Relaxed structures: WMoP2I2

In WMoP2I2, every Mo atom was replaced by V or Cr. Each began in the structure of WMoP2I2, and the atoms and the lattice relaxed within its symmetry.

WCrP2I2 (P-6m2), held on the lattice of WMoP2I2, relaxed in rev-vdW-DF2 (VASP) (doubtful):
{"group": "P-6m2", "cell": {"a": 3.375, "c": 12.364}, "sites": [["Cr", "1e", "2/3", "1/3", 0], ["I", "2i", "2/3", "1/3", 0.3341], ["P", "2h", "1/3", "2/3", 0.1004], ["W", "1d", "1/3", "2/3", 0.5]]}
